Relaxed structures: Ag8As

In Ag8As, one Ag atom in 24 (next to 11 Ag and 1 As) was replaced by Li, Zn or Pt. All runs used one cell of 27 atoms, in which the atoms and the lattice relaxed.

Li substituting for Ag (next to 11 Ag and 1 As) in Ag8As (I4/mmm), 1 in 24, relaxed in r2SCAN:
{"group": "Imm2", "cell": {"a": 8.695, "b": 12.401, "c": 8.697}, "sites": [["Ag", "2a", 0, 0, 0.3338], ["Ag", "4c", 0.1655, 0.5, 0.5006], ["Ag", "4c", 0.1679, 0.5, 0.8334], ["Ag", "4c", 0.1687, 0.5, 0.1674], ["Ag", "4d", 0, 0.3328, 0.6666], ["Ag", "4d", 0, 0.333, 0.335], ["Ag", "8e", 0.1645, 0.1651, 0.5009], ["Ag", "8e", 0.1666, 0.1652, 0.8313], ["Ag", "8e", 0.1676, 0.1667, 0.1677], ["As", "2a", 0, 0, 0.988], ["As", "4d", 0, 0.3319, 0.0016], ["Li", "2a", 0, 0, 0.6689]]}

Li substituting for Ag (next to 11 Ag and 1 As) in Ag8As (I4/mmm), 1 in 24, relaxed in PBEsol:
{"group": "Imm2", "cell": {"a": 8.603, "b": 12.198, "c": 8.607}, "sites": [["Ag", "2a", 0, 0, 0.3333], ["Ag", "4c", 0.1657, 0.5, 0.5006], ["Ag", "4c", 0.1674, 0.5, 0.8338], ["Ag", "4c", 0.1683, 0.5, 0.1669], ["Ag", "4d", 0, 0.3326, 0.6669], ["Ag", "4d", 0, 0.3331, 0.3344], ["Ag", "8e", 0.165, 0.1654, 0.5008], ["Ag", "8e", 0.1663, 0.1648, 0.8318], ["Ag", "8e", 0.1675, 0.1669, 0.1677], ["As", "2a", 0, 0, 0.9932], ["As", "4d", 0, 0.3317, 0.0003], ["Li", "2a", 0, 0, 0.6662]]}

Zn substituting for Ag (next to 11 Ag and 1 As) in Ag8As (I4/mmm), 1 in 24, relaxed in r2SCAN:
{"group": "Imm2", "cell": {"a": 8.703, "b": 12.33, "c": 8.733}, "sites": [["Ag", "2a", 0, 0, 0.3348], ["Ag", "4c", 0.1652, 0.5, 0.501], ["Ag", "4c", 0.1673, 0.5, 0.8325], ["Ag", "4c", 0.1706, 0.5, 0.1675], ["Ag", "4d", 0, 0.3334, 0.3348], ["Ag", "4d", 0, 0.3334, 0.6664], ["Ag", "8e", 0.1645, 0.1653, 0.5013], ["Ag", "8e", 0.1657, 0.1648, 0.8313], ["Ag", "8e", 0.1675, 0.167, 0.1682], ["As", "2a", 0, 0, 0.9943], ["As", "4d", 0, 0.3336, 0.0012], ["Zn", "2a", 0, 0, 0.661]]}

Zn substituting for Ag (next to 11 Ag and 1 As) in Ag8As (I4/mmm), 1 in 24, relaxed in PBEsol:
{"group": "Imm2", "cell": {"a": 8.584, "b": 12.22, "c": 8.615}, "sites": [["Ag", "2a", 0, 0, 0.3344], ["Ag", "4c", 0.1656, 0.5, 0.5012], ["Ag", "4c", 0.167, 0.5, 0.8328], ["Ag", "4c", 0.1699, 0.5, 0.1669], ["Ag", "4d", 0, 0.3331, 0.6672], ["Ag", "4d", 0, 0.3337, 0.3344], ["Ag", "8e", 0.1653, 0.1659, 0.5008], ["Ag", "8e", 0.1654, 0.1639, 0.8315], ["Ag", "8e", 0.1674, 0.1673, 0.1681], ["As", "2a", 0, 0, 0.9995], ["As", "4d", 0, 0.3333, 0.0002], ["Zn", "2a", 0, 0, 0.6589]]}

Pt substituting for Ag (next to 11 Ag and 1 As) in Ag8As (I4/mmm), 1 in 24, relaxed in r2SCAN:
{"group": "Imm2", "cell": {"a": 8.664, "b": 12.539, "c": 8.643}, "sites": [["Ag", "2a", 0, 0, 0.3444], ["Ag", "4c", 0.1674, 0.5, 0.4984], ["Ag", "4c", 0.1684, 0.5, 0.833], ["Ag", "4c", 0.1698, 0.5, 0.1697], ["Ag", "4d", 0, 0.332, 0.3336], ["Ag", "4d", 0, 0.3363, 0.6636], ["Ag", "8e", 0.1639, 0.1651, 0.5024], ["Ag", "8e", 0.1658, 0.1636, 0.1657], ["Ag", "8e", 0.1684, 0.1724, 0.8318], ["As", "2a", 0, 0, 0.9715], ["As", "4d", 0, 0.3351, 0.0031], ["Pt", "2a", 0, 0, 0.6816]]}

Pt substituting for Ag (next to 11 Ag and 1 As) in Ag8As (I4/mmm), 1 in 24, relaxed in PBEsol:
{"group": "Imm2", "cell": {"a": 8.581, "b": 12.312, "c": 8.56}, "sites": [["Ag", "2a", 0, 0, 0.3427], ["Ag", "4c", 0.1674, 0.5, 0.498], ["Ag", "4c", 0.1679, 0.5, 0.8333], ["Ag", "4c", 0.1693, 0.5, 0.1692], ["Ag", "4d", 0, 0.332, 0.3331], ["Ag", "4d", 0, 0.3359, 0.664], ["Ag", "8e", 0.1644, 0.1652, 0.5024], ["Ag", "8e", 0.1656, 0.1637, 0.1657], ["Ag", "8e", 0.1681, 0.1719, 0.8321], ["As", "2a", 0, 0, 0.9765], ["As", "4d", 0, 0.335, 0.0023], ["Pt", "2a", 0, 0, 0.6805]]}
